Monoclinic B8P2As2Bi3Sb from first principles

This crystal was derived from B4PAsSb2 (R3m; itself made from BAs by substitution) by replacing 75% of the Sb by Bi in an ordered pattern.

The geometry is from HSE06 (VASP, 520 eV cutoff) under symmetry constraints. Values from r2SCAN (VASP) and the machine-learned potential PET-OMAD-S follow a separate relaxation.

Computing times, on virtual CPUs of a shared Intel Xeon server
Method | k-points | One run
HSE06 (VASP) | 5×3×2 | 14 min on 16 CPUs
r2SCAN (VASP) | 7×4×2 | 3.7 min on 2 CPUs
revTPSS (VASP) | 7×4×2 | 6.3 min on 1 CPU
mBEEF (VASP) | 7×4×2 | 4.3 min on 2 CPUs
M08-HX (VASP) | 4×2×1 | 8.2 min on 4 CPUs
PET-OMAD-S | n/a | under 1 s on 1 CPU
One run is the wall time to compute the 16-atom cell from scratch, at fixed geometry with those k-points, plus any analysis of its bands, orbitals and charges, which differs between methods. Semilocal runs correct the energies, forces and stresses of HSE06 (VASP) for a coarse k-mesh, and a single run's time leaves them out.

Spin-orbit coupling is left out of the properties listed below, though the crystal holds Bi and Sb. The formation energy's elemental references include orthorhombic P. The HSE06 k-mesh is coarse, which can put its gap about 0.05 eV off.

Band gap (eV): HSE06 gives 0.77, r2SCAN gives 0.35
Formation energy (eV/atom): HSE06 gives 0.360, r2SCAN gives 0.365, PET-OMAD-S gives 0.388
Volume per atom (Å³): HSE06 gives 15.95, r2SCAN gives 16.19, PET-OMAD-S gives 15.89
Bulk modulus (GPa): PET-OMAD-S gives 111

In HSE06 the gap is indirect; the valence edge is mainly B p and Bi p. M08-HX typically makes a semiconductor's gap 2.1 eV too wide. The hybrid M08-HX in the program VASP disagrees on the band gap, giving 2.64 eV.

At 0 K, PET-OMAD-S finds no imaginary vibration in a supercell of 64 atoms. In HSE06 it is unstable against its elements.

The crystal is monoclinic (Pm). Its primitive cell in fractional coordinates:
a, b, c = 3.553, 6.156, 11.845 Å; α, β, γ = 99.97°, 90°, 90°
B 0 0.0549 0.1666
B 0.5 0.5563 0.1672
B 0 0.8158 0.4476
B 0.5 0.3165 0.449
B 0.5 0.0524 0.6779
B 0 0.5669 0.68
B 0 0.3175 0.9544
B 0.5 0.8172 0.9492
P 0 0.0007 0.0022
P 0.5 0.5011 0.0031
As 0.5 0.9999 0.5032
As 0 0.5026 0.5041
Bi 0 0.7484 0.2455
Bi 0.5 0.2483 0.2454
Bi 0 0.2507 0.753
Sb 0.5 0.7509 0.7517